Orthorhombic LaLuP2 from first principles

This crystal was modelled from LaYP2 (R-3m) by replacing Y by Lu, then rearranging the Lu and La atoms into a pattern of space group P-1.

The geometry is from r2SCAN (VASP, 500 eV cutoff) under symmetry constraints. Values from PBEsol (GPAW) and the machine-learned potential MACE-MPA-0 follow a separate relaxation.

Computing times, on virtual CPUs of a shared Intel Xeon server
Method | k-points | One run
r2SCAN (VASP) | 5×5×5 | not given
r2SCAN (GPAW) | 5×5×5 | 4.4 h on 8 CPUs
PBEsol (GPAW) | 5×5×5 | 43 min on 8 CPUs
HSE06 (VASP) | 3×3×3 | not given
MACE-MPA-0 | n/a | under 1 s on 1 CPU
One run is the wall time to compute the 16-atom cell from scratch, at fixed geometry with those k-points, plus any analysis of its bands, orbitals and charges, which differs between methods.

The formation energy's elemental references include orthorhombic P.

The crystal is orthorhombic (Imma). Its primitive cell in POSCAR format:
LaLuP2
1.0
-4.1084 2.3751 -6.7135
4.1084 2.3751 -6.7135
0 -4.7462 -6.7121
P Lu La
8 4 4
Direct
0.7359 0.7641 0.75
0.7431 0.2431 0.2569
0.2569 0.7569 0.2431
0.2628 0.2372 0.75
0.7372 0.7628 0.25
0.7431 0.2431 0.7569
0.2569 0.7569 0.7431
0.2641 0.2359 0.25
0.5 0 0
0.5 0.5 0.5
0 0 0
0.5 0 0.5
0 0 0.5
0 0.5 0
0 0.5 0.5
0.5 0.5 0

La has 6 P at 2.91 to 2.99 Å; Lu has 6 P at 2.83 to 2.91 Å.

Property | Method and value
Formation energy (eV/atom) | r2SCAN gives −1.746, PBEsol gives −1.523, MACE-MPA-0 gives −1.532
Volume per atom (Å³) | r2SCAN gives 24.55, PBEsol gives 23.54, MACE-MPA-0 gives 24.28
Bulk modulus (GPa) | MACE-MPA-0 gives 80

It has no band gap in r2SCAN.

At 0 K, MACE-MPA-0 finds no imaginary vibration at the zone centre. In r2SCAN another ordering, of space group R-3m, lies 36 meV/atom lower.